Relaxed structures from a DFT study of Y on Nb's site in Nb2O5 (C2/c)

They can include metastable forms and reference structures, such as a clean host or a free molecule. Learned potentials proposed many of the starting structures, and made any amorphous part.

A periodic cell (Nb19O50Y, charge -2), relaxed in DD-RSH-CAM:
70
Lattice="6.3972 -7.3394 0.0298 -7.8231 -2.4465 5.3619 -4.9713 -7.3394 -5.4214" pbc="T T T"
Nb -0.762 -13.5 -4.074
O -5.582 -6.959 -4.077
Nb -3.529 -11.05 -4.033
Y -3.579 -6.197 -4.016
O -1.787 -15.02 -3.363
O -1.715 -10.115 -3.417
O 2.086 -11.851 -2.755
O -4.193 -9.491 -2.824
O -0.742 -12.479 -2.588
O -7.14 -10.023 -2.64
O -0.786 -7.583 -2.625
O -3.207 -11.853 -2.057
O 3.166 -9.423 -1.999
O -3.23 -7.032 -1.895
Nb -4.32 -13.504 -1.352
O -6.076 -12.726 -1.441
Nb -1.48 -11.027 -1.398
Nb -7.832 -8.516 -1.402
Nb 2.115 -10.923 -1.295
O 0.325 -10.33 -1.321
Nb -4.229 -8.553 -1.315
O -6.027 -7.933 -1.346
Nb -1.456 -6.077 -1.349
Nb 2.155 -6.088 -1.338
O 0.359 -5.498 -1.332
O -8.798 -11.961 -0.778
O -2.39 -14.339 -0.687
O -2.439 -9.453 -0.673
O 3.927 -7.014 -0.689
O -2.444 -4.563 -0.685
O -4.927 -14.883 -0.414
O -4.905 -10.048 -0.104
O 1.48 -7.634 -0.135
O -4.924 -5.132 -0.113
O 1.474 -2.736 -0.099
O -7.829 -9.529 0.048
O -7.839 -14.446 0.065
O -1.457 -11.951 0.104
O -1.443 -7.073 0.12
O -1.485 -2.199 0.073
O -10.206 -10.295 0.505
O -3.951 -12.56 0.672
O -3.95 -7.663 0.695
O 2.39 -5.218 0.652
O -3.945 -2.755 0.707
O -6.73 -11.653 1.284
Nb -8.574 -11.042 1.276
Nb -2.152 -8.605 1.308
O -6.744 -6.736 1.323
Nb -8.557 -6.13 1.303
Nb -4.956 -6.133 1.349
O -0.367 -4.275 1.341
Nb -2.176 -3.693 1.331
Nb -4.96 -11.058 1.359
O -0.358 -9.197 1.377
Nb 1.44 -8.545 1.386
O -3.145 -10.098 2.014
O -9.451 -7.597 2.046
O -3.145 -5.221 1.988
O 0.771 -7.007 2.48
O -5.651 -9.531 2.555
O -5.606 -4.669 2.583
O -2.175 -7.596 2.773
O -8.562 -5.088 2.751
O -4.663 -7.035 3.351
O -4.664 -2.125 3.363
Nb -2.859 -10.967 4.024
Nb -2.839 -6.108 4.009
Nb -5.638 -3.645 4.061
O -7.441 -3.031 4.051

A periodic cell (Nb19O50Y, charge -1, net moment 1 μB), relaxed in DD-RSH-CAM:
70
Lattice="6.3972 -7.3394 0.0298 -7.8231 -2.4465 5.3619 -4.9713 -7.3394 -5.4214" pbc="T T T"
Nb -0.779 -13.499 -4.065
Nb -3.516 -11.005 -4.074
O -5.595 -6.954 -4.066
Y -3.581 -6.273 -3.927
O -1.8 -15.012 -3.355
O -1.719 -10.109 -3.414
O 2.082 -11.848 -2.773
O -4.187 -9.466 -2.83
O -0.768 -12.465 -2.58
O -7.157 -10.025 -2.62
O -0.797 -7.578 -2.627
O -3.228 -11.825 -2.059
O 3.177 -9.429 -1.998
O -3.238 -7.039 -1.855
Nb -4.206 -13.362 -1.455
O -6.019 -12.84 -1.375
Nb -1.404 -10.979 -1.388
Nb -7.83 -8.533 -1.416
Nb 2.163 -10.946 -1.299
O 0.361 -10.311 -1.293
Nb -4.235 -8.571 -1.291
O -6.045 -7.928 -1.344
Nb -1.431 -6.08 -1.336
Nb 2.163 -6.092 -1.334
O 0.368 -5.489 -1.325
O -8.789 -11.962 -0.783
O -2.539 -14.376 -0.699
O -2.433 -9.457 -0.675
O 3.927 -7.011 -0.677
O -2.437 -4.557 -0.677
O -4.935 -14.926 -0.423
O -4.912 -10.06 -0.108
O 1.481 -7.621 -0.129
O -4.913 -5.141 -0.122
O 1.461 -2.728 -0.143
O -7.834 -9.521 0.045
O -7.833 -14.452 0.078
O -1.472 -11.975 0.066
O -1.438 -7.072 0.131
O -1.48 -2.197 0.08
O -10.207 -10.294 0.489
O -3.954 -12.557 0.67
O -3.953 -7.67 0.708
O 2.391 -5.193 0.661
O -3.941 -2.752 0.708
O -6.734 -11.647 1.288
Nb -8.57 -11.035 1.268
Nb -2.158 -8.602 1.322
O -6.759 -6.73 1.296
Nb -8.584 -6.129 1.315
Nb -4.966 -6.134 1.345
Nb -2.167 -3.699 1.335
Nb -4.959 -11.064 1.366
O -0.356 -9.195 1.374
Nb 1.442 -8.571 1.369
O -0.355 -4.262 1.375
O -3.147 -10.1 2.015
O -3.122 -5.219 1.988
O -9.466 -7.603 2.059
O 0.767 -6.972 2.474
O -5.651 -9.531 2.56
O -5.599 -4.665 2.565
O -2.171 -7.606 2.79
O -8.559 -5.093 2.754
O -4.681 -2.112 3.344
O -4.65 -7.029 3.359
Nb -2.86 -10.961 4.031
Nb -2.856 -6.132 4.021
Nb -5.641 -3.629 4.034
O -7.443 -3.027 4.039
